Relaxed structures: SnGe

In SnGe, one Sn atom in 16 (next to 4 Ge) was replaced by Al or Si. All runs used one cell of 32 atoms, in which the atoms and the lattice relaxed.

SnGe (R-3m), relaxed in r2SCAN (VASP):
{"group": "R-3m", "cell": {"a": 4.335, "c": 42.74}, "sites": [["Ge", "6c", 0, 0, 0.0916], ["Ge", "6c", 0, 0, 0.3418], ["Sn", "6c", 0, 0, 0.1533], ["Sn", "6c", 0, 0, 0.4042]]}

SnGe (R-3m), relaxed in PBEsol (GPAW):
{"group": "R-3m", "cell": {"a": 4.315, "c": 42.682}, "sites": [["Ge", "6c", 0, 0, 0.0914], ["Ge", "6c", 0, 0, 0.3417], ["Sn", "6c", 0, 0, 0.1531], ["Sn", "6c", 0, 0, 0.4039]]}

SnGe (R-3m), relaxed in rev-vdW-DF2 (VASP):
{"group": "R-3m", "cell": {"a": 4.375, "c": 43.307}, "sites": [["Ge", "6c", 0, 0, 0.0914], ["Ge", "6c", 0, 0, 0.3417], ["Sn", "6c", 0, 0, 0.1531], ["Sn", "6c", 0, 0, 0.4039]]}

SnGe (R-3m), relaxed in r2SCAN+rVV10 (VASP):
{"group": "R-3m", "cell": {"a": 4.321, "c": 42.626}, "sites": [["Ge", "6c", 0, 0, 0.0915], ["Ge", "6c", 0, 0, 0.3417], ["Sn", "6c", 0, 0, 0.1533], ["Sn", "6c", 0, 0, 0.4041]]}

Al substituting for Sn (next to 4 Ge) in SnGe (R-3m), 1 in 16, relaxed in r2SCAN (VASP):
{"group": "R3m", "cell": {"a": 8.603, "c": 42.654}, "sites": [["Al", "3a", 0, 0, 0.9039], ["Ge", "3a", 0, 0, 0.1589], ["Ge", "3a", 0, 0, 0.4084], ["Ge", "3a", 0, 0, 0.5907], ["Ge", "3a", 0, 0, 0.8449], ["Ge", "9b", 0, 0.5, 0.4086], ["Ge", "9b", 0.0162, 0.5081, 0.5898], ["Ge", "9b", 0.1673, 0.3346, 0.1755], ["Ge", "9b", 0.1684, 0.3367, 0.4923], ["Sn", "3a", 0, 0, 0.0965], ["Sn", "3a", 0, 0, 0.3466], ["Sn", "3a", 0, 0, 0.6524], ["Sn", "9b", 0, 0.5, 0.0966], ["Sn", "9b", 0.0048, 0.5024, 0.9047], ["Sn", "9b", 0.1667, 0.3334, 0.9848], ["Sn", "9b", 0.1675, 0.3351, 0.6803]]}

Al substituting for Sn (next to 4 Ge) in SnGe (R-3m), 1 in 16, relaxed in PBEsol (GPAW):
{"group": "R3m", "cell": {"a": 8.575, "c": 42.53}, "sites": [["Al", "3a", 0, 0, 0.9038], ["Ge", "3a", 0, 0, 0.159], ["Ge", "3a", 0, 0, 0.4084], ["Ge", "3a", 0, 0, 0.5906], ["Ge", "3a", 0, 0, 0.8446], ["Ge", "9b", 0.0158, 0.5079, 0.5898], ["Ge", "9b", 0.1667, 0.3334, 0.7419], ["Ge", "9b", 0.1673, 0.3346, 0.1755], ["Ge", "9b", 0.1683, 0.3366, 0.4924], ["Sn", "3a", 0, 0, 0.0966], ["Sn", "3a", 0, 0, 0.3467], ["Sn", "3a", 0, 0, 0.6524], ["Sn", "9b", 0.0001, 0.5, 0.0966], ["Sn", "9b", 0.005, 0.5025, 0.9047], ["Sn", "9b", 0.1668, 0.3337, 0.9848], ["Sn", "9b", 0.1676, 0.3352, 0.6803]]}

Al substituting for Sn (next to 4 Ge) in SnGe (R-3m), 1 in 16, relaxed in rev-vdW-DF2 (VASP):
{"group": "R3m", "cell": {"a": 8.695, "c": 43.071}, "sites": [["Al", "3a", 0, 0, 0.9039], ["Ge", "3a", 0, 0, 0.1591], ["Ge", "3a", 0, 0, 0.4084], ["Ge", "3a", 0, 0, 0.5906], ["Ge", "3a", 0, 0, 0.845], ["Ge", "9b", 0.0171, 0.5085, 0.5897], ["Ge", "9b", 0.1667, 0.3335, 0.7419], ["Ge", "9b", 0.1674, 0.3347, 0.1755], ["Ge", "9b", 0.1685, 0.337, 0.4924], ["Sn", "3a", 0, 0, 0.0966], ["Sn", "3a", 0, 0, 0.3465], ["Sn", "3a", 0, 0, 0.6524], ["Sn", "9b", 0.0052, 0.5026, 0.9048], ["Sn", "9b", 0.1667, 0.3334, 0.4299], ["Sn", "9b", 0.1668, 0.3335, 0.9848], ["Sn", "9b", 0.1676, 0.3352, 0.6801]]}

Si substituting for Sn (next to 4 Ge) in SnGe (R-3m), 1 in 16, relaxed in r2SCAN (VASP):
{"group": "R3m", "cell": {"a": 8.614, "c": 42.481}, "sites": [["Ge", "3a", 0, 0, 0.1544], ["Ge", "3a", 0, 0, 0.4083], ["Ge", "3a", 0, 0, 0.5922], ["Ge", "3a", 0, 0, 0.8413], ["Ge", "9b", 0.0001, 0.5, 0.5912], ["Ge", "9b", 0.0009, 0.5005, 0.158], ["Ge", "9b", 0.0018, 0.5009, 0.8408], ["Ge", "9b", 0.1763, 0.3526, 0.7436], ["Si", "3a", 0, 0, 0.0963], ["Sn", "3a", 0, 0, 0.3465], ["Sn", "3a", 0, 0, 0.6551], ["Sn", "3a", 0, 0, 0.9037], ["Sn", "9b", 0.0004, 0.5002, 0.0958], ["Sn", "9b", 0.0004, 0.5002, 0.9036], ["Sn", "9b", 0.0009, 0.5004, 0.653], ["Sn", "9b", 0.1689, 0.3379, 0.6813]]}

Si substituting for Sn (next to 4 Ge) in SnGe (R-3m), 1 in 16, relaxed in PBEsol (GPAW):
{"group": "R3m", "cell": {"a": 8.578, "c": 42.441}, "sites": [["Ge", "3a", 0, 0, 0.1588], ["Ge", "3a", 0, 0, 0.4079], ["Ge", "3a", 0, 0, 0.5915], ["Ge", "3a", 0, 0, 0.8455], ["Ge", "9b", 0, 0.5, 0.4089], ["Ge", "9b", 0.019, 0.5095, 0.5895], ["Ge", "9b", 0.1672, 0.3344, 0.1753], ["Ge", "9b", 0.1677, 0.3355, 0.4926], ["Si", "3a", 0, 0, 0.9036], ["Sn", "3a", 0, 0, 0.0965], ["Sn", "3a", 0, 0, 0.3451], ["Sn", "3a", 0, 0, 0.6532], ["Sn", "9b", 0.0001, 0.5001, 0.9041], ["Sn", "9b", 0.0045, 0.5023, 0.6518], ["Sn", "9b", 0.1667, 0.3334, 0.4299], ["Sn", "9b", 0.1672, 0.3344, 0.6805]]}

Si substituting for Sn (next to 4 Ge) in SnGe (R-3m), 1 in 16, relaxed in rev-vdW-DF2 (VASP):
{"group": "R3m", "cell": {"a": 8.694, "c": 43.046}, "sites": [["Ge", "3a", 0, 0, 0.0915], ["Ge", "3a", 0, 0, 0.3456], ["Ge", "3a", 0, 0, 0.6588], ["Ge", "3a", 0, 0, 0.9078], ["Ge", "9b", 0, 0.5, 0.9089], ["Ge", "9b", 0.0198, 0.5099, 0.0895], ["Ge", "9b", 0.1672, 0.3345, 0.6753], ["Ge", "9b", 0.1678, 0.3355, 0.9926], ["Si", "3a", 0, 0, 0.4036], ["Sn", "3a", 0, 0, 0.1533], ["Sn", "3a", 0, 0, 0.5965], ["Sn", "3a", 0, 0, 0.8449], ["Sn", "9b", 0.0001, 0.5, 0.4041], ["Sn", "9b", 0.0048, 0.5024, 0.1517], ["Sn", "9b", 0.1667, 0.3334, 0.93], ["Sn", "9b", 0.1672, 0.3344, 0.1805]]}

Si substituting for Sn (next to 4 Ge) in SnGe (R-3m), 1 in 16, relaxed in r2SCAN+rVV10 (VASP):
{"group": "R3m", "cell": {"a": 8.587, "c": 42.375}, "sites": [["Ge", "3a", 0, 0, 0.1546], ["Ge", "3a", 0, 0, 0.4083], ["Ge", "3a", 0, 0, 0.5922], ["Ge", "3a", 0, 0, 0.8413], ["Ge", "9b", 0.0001, 0.5, 0.5912], ["Ge", "9b", 0.0009, 0.5005, 0.158], ["Ge", "9b", 0.0018, 0.5009, 0.8408], ["Ge", "9b", 0.1764, 0.3527, 0.7436], ["Si", "3a", 0, 0, 0.0964], ["Sn", "3a", 0, 0, 0.3465], ["Sn", "3a", 0, 0, 0.6552], ["Sn", "3a", 0, 0, 0.9037], ["Sn", "9b", 0.0002, 0.5001, 0.0958], ["Sn", "9b", 0.0002, 0.5001, 0.9036], ["Sn", "9b", 0.0008, 0.5004, 0.653], ["Sn", "9b", 0.169, 0.3381, 0.6813]]}
